Computed properties of CrPbS2 (R-3m)

CrPbS2 was derived from CrSnS2 (R-3m) by replacing Sn by Pb.

Method
PBEsol: plane-wave DFT, gave the structure
HSE06: hybrid DFT, relaxed for itself
MACE-MPA-0: machine-learned potential, relaxed for itself
r2SCAN: meta-GGA DFT, relaxed for itself

Computing times, on virtual CPUs of a shared Intel Xeon server
Method | k-points | One run
PBEsol | 12×12×12 | 2.8 min on 1 CPU
r2SCAN | 12×12×12 | 2 min on 1 CPU
HSE06 | 10×10×10 | 76 s on 12 CPUs
HSE12s | 10×10×10 | 1.7 min on 12 CPUs
MACE-MPA-0 | n/a | under 1 s on 1 CPU
PBEsol+DMFT (w2dynamics) | 12×12×12 | not given
One run is the wall time to compute the 4-atom cell from scratch, at fixed geometry with those k-points, plus any analysis of its bands, orbitals and charges, which differs between methods. DMFT's k-points and times are for primitive cells, which can have fewer atoms, and one run covers its bands and all the iterations of its loop.

PBEsol: This metal's phonons change too much with the k-mesh or smearing to give. The formation energy's elemental references include the S8 molecule. The Fermi velocity is from interpolated bands, which at times puts it 10 to 20% too low. HSE06 tends to make a metal's bands too wide and its moments too large, so a GGA is often nearer to measurement. The density of states is a broadened average over interpolated bands, and can be 20% or more from the value at the Fermi level itself. Bulk CrPbS2 was computed with parallel spins. At its relaxed geometry under PBEsol, the lower of two antiparallel starts ends within 15 meV per magnetic atom, so the true order is left open.

Structure
The crystal is trigonal (R-3m). Its primitive cell in extended XYZ format, in Å:
4
Lattice="1.7171 2.974 0 -1.7171 2.974 0 0 -1.9827 8.2618" pbc="T T T"
S 0 1.983 1.268
S 0 1.983 6.994
Cr 0 0 0
Pb 0 1.983 4.131

Properties
Property | PBEsol | HSE06 | MACE-MPA-0 | r2SCAN
Formation energy (eV/atom) | −0.570 | −0.759 | −0.505 | −0.818
Spin moment per atom (μB) | 0.70 | 0.74 | n/a | 0.72
Volume per atom (Å³) | 21.09 | 21.98 | 22.74 | 21.98
Bulk modulus (GPa) | 69 | n/a | n/a | n/a
Density of states at E_F (states/eV per atom) | 0.54 | 0.23 | n/a | 0.46
Shear modulus (GPa) | 17 | n/a | n/a | n/a
Mean Fermi velocity (10⁵ m/s) | 3.7 | n/a | n/a | 3.8

It has no band gap in PBEsol, and the states at the Fermi level are mainly Cr d and S p. It has none in HSE06 or HSE12s either. Dynamical mean-field theory (PBEsol+DMFT in w2dynamics; U = 4.5 eV and J = 0.7 eV on Cr d; a static U of 3 eV on S p) describes the paramagnet at 600 K. Such results depend on U and J, and some true Mott insulators stay metals. The paramagnet is a metal whose carriers scatter strongly off the large moments of Cr, so no mass enhancement is given. It has unscreened d moments of up to 3.0 μB.

Stability
At 0 K, PBEsol finds no imaginary vibration at the zone centre, though r2SCAN finds a vibration that is very soft or unstable.